Relaxed structures: Ga4NP3

In Ga4NP3, one P atom in 12 (site 2 of 2) was replaced by Se or Te. All runs used one cell of 32 atoms, in which the atoms and the lattice relaxed.

Se substituting for P (site 2 of 2) in Ga4NP3 (Pmm2), 1 in 12, relaxed in r2SCAN:
{"group": "Fmm2", "cell": {"a": 14.891, "b": 14.963, "c": 10.314}, "sites": [["Ga", "8c", 0, 0.1386, 0.9875], ["Ga", "8c", 0, 0.152, 0.497], ["Ga", "8d", 0.1245, 0, 0.7381], ["Ga", "8d", 0.1324, 0, 0.2316], ["Ga", "16e", 0.1256, 0.2496, 0.7822], ["Ga", "16e", 0.2495, 0.1419, 0.9876], ["N", "8b", 0.25, 0.25, 0.377], ["N", "8c", 0, 0.2476, 0.8769], ["P", "4a", 0, 0, 0.8731], ["P", "8d", 0.2489, 0, 0.8757], ["P", "16e", 0.1246, 0.1352, 0.1253], ["P", "16e", 0.1262, 0.1344, 0.6256], ["Se", "4a", 0, 0, 0.3763]]}

Se substituting for P (site 2 of 2) in Ga4NP3 (Pmm2), 1 in 12, relaxed in PBEsol:
{"group": "Fmm2", "cell": {"a": 14.849, "b": 14.931, "c": 10.289}, "sites": [["Ga", "8c", 0, 0.1387, 0.9872], ["Ga", "8c", 0, 0.1519, 0.4968], ["Ga", "8d", 0.1247, 0, 0.7377], ["Ga", "8d", 0.1324, 0, 0.2313], ["Ga", "16e", 0.1255, 0.2496, 0.7828], ["Ga", "16e", 0.2494, 0.142, 0.9875], ["N", "8b", 0.25, 0.25, 0.3765], ["N", "8c", 0, 0.2476, 0.8763], ["P", "4a", 0, 0, 0.8733], ["P", "8d", 0.2489, 0, 0.8763], ["P", "16e", 0.1245, 0.1356, 0.1254], ["P", "16e", 0.1263, 0.1347, 0.6257], ["Se", "4a", 0, 0, 0.3769]]}

Te substituting for P (site 2 of 2) in Ga4NP3 (Pmm2), 1 in 12, relaxed in r2SCAN:
{"group": "Fmm2", "cell": {"a": 14.973, "b": 15.036, "c": 10.353}, "sites": [["Ga", "8c", 0, 0.137, 0.9877], ["Ga", "8c", 0, 0.1574, 0.5023], ["Ga", "8d", 0.1234, 0, 0.7379], ["Ga", "8d", 0.1389, 0, 0.225], ["Ga", "16e", 0.1263, 0.2498, 0.7832], ["Ga", "16e", 0.25, 0.1425, 0.4869], ["N", "8b", 0.25, 0.25, 0.3769], ["N", "8c", 0, 0.2455, 0.8779], ["P", "4a", 0, 0, 0.8728], ["P", "8d", 0.247, 0, 0.8751], ["P", "16e", 0.1256, 0.1359, 0.1238], ["P", "16e", 0.1268, 0.1353, 0.6272], ["Te", "4a", 0, 0, 0.3777]]}

Te substituting for P (site 2 of 2) in Ga4NP3 (Pmm2), 1 in 12, relaxed in PBEsol:
{"group": "Fmm2", "cell": {"a": 14.928, "b": 14.999, "c": 10.324}, "sites": [["Ga", "8c", 0, 0.1369, 0.9874], ["Ga", "8c", 0, 0.1577, 0.5024], ["Ga", "8d", 0.1235, 0, 0.7372], ["Ga", "8d", 0.139, 0, 0.2248], ["Ga", "16e", 0.1261, 0.2498, 0.7839], ["Ga", "16e", 0.2498, 0.1425, 0.9866], ["N", "8b", 0.25, 0.25, 0.3764], ["N", "8c", 0, 0.2454, 0.8771], ["P", "4a", 0, 0, 0.8726], ["P", "8d", 0.2469, 0, 0.8758], ["P", "16e", 0.1255, 0.1362, 0.124], ["P", "16e", 0.127, 0.1356, 0.6272], ["Te", "4a", 0, 0, 0.3785]]}
